Tetragonal MgTaIr2 from first principles

MgTaIr2 was modelled from MgTaRh2 (P4/mmm) by replacing Rh by Ir.

r2SCAN: meta-GGA DFT (VASP), gave the structure
PBEsol: plane-wave DFT (VASP), relaxed for itself
PET-OMAD-S: machine-learned potential, relaxed for itself
OFR2: meta-GGA DFT (VASP), relaxed for itself

Computing times, on virtual CPUs of a shared Intel Xeon server
Method | k-points | One run
r2SCAN (VASP) | 13×13×6 | 3.5 min on 1 CPU
PBEsol (VASP) | 13×13×6 | 42 s on 1 CPU
OFR2 (VASP) | 13×13×6 | 1.9 min on 1 CPU
TPSS (VASP) | 13×13×6 | 4.3 min on 1 CPU
PET-OMAD-S | n/a | under 1 s on 1 CPU
One run is the wall time to compute the 4-atom cell from scratch, at fixed geometry with those k-points, plus any analysis of its bands, orbitals and charges, which differs between methods.

r2SCAN: r2SCAN wasn't tried, as PBEsol gave no value, with this reason: “The thermal expansion follows from the elastic constants, which in this metal change too much with the k-mesh or smearing.” The Fermi velocity is from interpolated bands, which at times puts it 10 to 20% too low. OFR2 is an orbital-free form of r2SCAN, made for metals, which takes the density's Laplacian in place of the kinetic energy density. The density of states is a broadened average over interpolated bands, and can be 20% or more from the value at the Fermi level itself.

The crystal is tetragonal (P4/mmm). Its primitive cell in fractional coordinates:
a, b, c = 3.006, 3.006, 6.909 Å; α, β, γ = 90°, 90°, 90°
Mg 0 0 0
Ir 0.5 0.5 0.2546
Ir 0.5 0.5 0.7454
Ta 0 0 0.5

Property | r2SCAN | PBEsol | PET-OMAD-S | OFR2
Formation energy (eV/atom) | −0.628 | −0.528 | n/a | −0.560
Volume per atom (Å³) | 15.61 | 15.44 | 15.38 | 15.42
Bulk modulus (GPa) | n/a | 177 | 172 | n/a
Density of states at E_F (states/eV per atom) | 0.51 | 0.56 | n/a | 0.55
Shear modulus (GPa) | n/a | 88 | 85 | n/a
Debye temperature from elasticity (K) | n/a | 315 | 309 | n/a
Highest phonon at Γ (cm⁻¹) | n/a | 311 | 310 | n/a
Mean Fermi velocity (10⁵ m/s) | 6.1 | 5.9 | n/a | 5.8

It has no band gap in r2SCAN, and the states at the Fermi level are mainly Ir d and Ta d.

At 0 K, PBEsol finds no imaginary vibration at the zone centre.